Relaxed structures: Pt5SnP

In Pt5SnP, every Sn atom was replaced by Ga, Cd or In. Each began in the structure of Pt5SnP, and the atoms and the lattice relaxed within its symmetry.

Pt5SnP (P4/mmm), relaxed in vdW-DF3-opt1 (Quantum ESPRESSO):
{"group": "P4/mmm", "cell": {"a": 3.955, "c": 7.109}, "sites": [["P", "1b", 0, 0, 0.5], ["Pt", "1a", 0, 0, 0], ["Pt", "4i", 0, 0.5, 0.2995], ["Sn", "1c", 0.5, 0.5, 0]]}

Pt5SnP (P4/mmm), relaxed in SCAN (VASP):
{"group": "P4/mmm", "cell": {"a": 3.905, "c": 7.084}, "sites": [["P", "1b", 0, 0, 0.5], ["Pt", "1a", 0, 0, 0], ["Pt", "4i", 0, 0.5, 0.3008], ["Sn", "1c", 0.5, 0.5, 0]]}

Pt5SnP (P4/mmm), relaxed in HSEsol (our DFT code):
{"group": "P4/mmm", "cell": {"a": 3.917, "c": 7.021}, "sites": [["P", "1b", 0, 0, 0.5], ["Pt", "1a", 0, 0, 0], ["Pt", "4i", 0, 0.5, 0.2997], ["Sn", "1c", 0.5, 0.5, 0]]}

Pt5SnP (P4/mmm), relaxed in LDA (SIESTA):
{"group": "P4/mmm", "cell": {"a": 3.928, "c": 7.017}, "sites": [["P", "1b", 0, 0, 0.5], ["Pt", "1a", 0, 0, 0], ["Pt", "4i", 0, 0.5, 0.2987], ["Sn", "1c", 0.5, 0.5, 0]]}

Pt5GaP (P4/mmm), relaxed in vdW-DF3-opt1 (Quantum ESPRESSO):
{"group": "P4/mmm", "cell": {"a": 3.913, "c": 6.886}, "sites": [["Ga", "1c", 0.5, 0.5, 0], ["P", "1b", 0, 0, 0.5], ["Pt", "1a", 0, 0, 0], ["Pt", "4i", 0, 0.5, 0.29]]}

Pt5GaP (P4/mmm), relaxed in SCAN (VASP):
{"group": "P4/mmm", "cell": {"a": 3.867, "c": 6.835}, "sites": [["Ga", "1c", 0.5, 0.5, 0], ["P", "1b", 0, 0, 0.5], ["Pt", "1a", 0, 0, 0], ["Pt", "4i", 0, 0.5, 0.2902]]}

Pt5CdP (P4/mmm), relaxed in vdW-DF3-opt1 (Quantum ESPRESSO):
{"group": "P4/mmm", "cell": {"a": 3.932, "c": 7.082}, "sites": [["Cd", "1c", 0.5, 0.5, 0], ["P", "1b", 0, 0, 0.5], ["Pt", "1a", 0, 0, 0], ["Pt", "4i", 0, 0.5, 0.298]]}

Pt5CdP (P4/mmm), relaxed in SCAN (VASP):
{"group": "P4/mmm", "cell": {"a": 3.893, "c": 7.049}, "sites": [["Cd", "1c", 0.5, 0.5, 0], ["P", "1b", 0, 0, 0.5], ["Pt", "1a", 0, 0, 0], ["Pt", "4i", 0, 0.5, 0.2993]]}

Pt5InP (P4/mmm), relaxed in vdW-DF3-opt1 (Quantum ESPRESSO):
{"group": "P4/mmm", "cell": {"a": 3.96, "c": 7.01}, "sites": [["In", "1c", 0.5, 0.5, 0], ["P", "1b", 0, 0, 0.5], ["Pt", "1a", 0, 0, 0], ["Pt", "4i", 0, 0.5, 0.297]]}

Pt5InP (P4/mmm), relaxed in SCAN (VASP):
{"group": "P4/mmm", "cell": {"a": 3.917, "c": 6.985}, "sites": [["In", "1c", 0.5, 0.5, 0], ["P", "1b", 0, 0, 0.5], ["Pt", "1a", 0, 0, 0], ["Pt", "4i", 0, 0.5, 0.2982]]}

Pt5InP (P4/mmm), relaxed in HSEsol (our DFT code):
{"group": "P4/mmm", "cell": {"a": 3.924, "c": 6.946}, "sites": [["In", "1c", 0.5, 0.5, 0], ["P", "1b", 0, 0, 0.5], ["Pt", "1a", 0, 0, 0], ["Pt", "4i", 0, 0.5, 0.2979]]}

Pt5InP (P4/mmm), relaxed in HSE06 (our DFT code):
{"group": "P4/mmm", "cell": {"a": 3.953, "c": 7.0}, "sites": [["In", "1c", 0.5, 0.5, 0], ["P", "1b", 0, 0, 0.5], ["Pt", "1a", 0, 0, 0], ["Pt", "4i", 0, 0.5, 0.2982]]}

Pt5InP (P4/mmm), relaxed in LDA (SIESTA):
{"group": "P4/mmm", "cell": {"a": 3.931, "c": 6.94}, "sites": [["In", "1c", 0.5, 0.5, 0], ["P", "1b", 0, 0, 0.5], ["Pt", "1a", 0, 0, 0], ["Pt", "4i", 0, 0.5, 0.2968]]}

Pt5GaP (P4/mmm), held on the lattice of Pt5SnP, relaxed in r2SCAN (our DFT code):
{"group": "P4/mmm", "cell": {"a": 3.954, "c": 7.112}, "sites": [["Ga", "1c", 0.5, 0.5, 0], ["P", "1b", 0, 0, 0.5], ["Pt", "1a", 0, 0, 0], ["Pt", "4i", 0, 0.5, 0.2917]]}

Pt5GaP (P4/mmm), held on the lattice of Pt5SnP, relaxed in PBEsol (our DFT code):
{"group": "P4/mmm", "cell": {"a": 3.94, "c": 7.066}, "sites": [["Ga", "1c", 0.5, 0.5, 0], ["P", "1b", 0, 0, 0.5], ["Pt", "1a", 0, 0, 0], ["Pt", "4i", 0, 0.5, 0.2918]]}

Pt5GaP (P4/mmm), held on the lattice of Pt5SnP, relaxed in vdW-DF3-opt1 (Quantum ESPRESSO):
{"group": "P4/mmm", "cell": {"a": 3.955, "c": 7.109}, "sites": [["Ga", "1c", 0.5, 0.5, 0], ["P", "1b", 0, 0, 0.5], ["Pt", "1a", 0, 0, 0], ["Pt", "4i", 0, 0.5, 0.2914]]}

Pt5GaP (P4/mmm), held on the lattice of Pt5SnP, relaxed in SCAN (VASP):
{"group": "P4/mmm", "cell": {"a": 3.905, "c": 7.084}, "sites": [["Ga", "1c", 0.5, 0.5, 0], ["P", "1b", 0, 0, 0.5], ["Pt", "1a", 0, 0, 0], ["Pt", "4i", 0, 0.5, 0.2921]]}

Pt5GaP (P4/mmm), held on the lattice of Pt5SnP, relaxed in HSE06 (our DFT code):
{"group": "P4/mmm", "cell": {"a": 3.944, "c": 7.08}, "sites": [["Ga", "1c", 0.5, 0.5, 0], ["P", "1b", 0, 0, 0.5], ["Pt", "1a", 0, 0, 0], ["Pt", "4i", 0, 0.5, 0.2934]]}
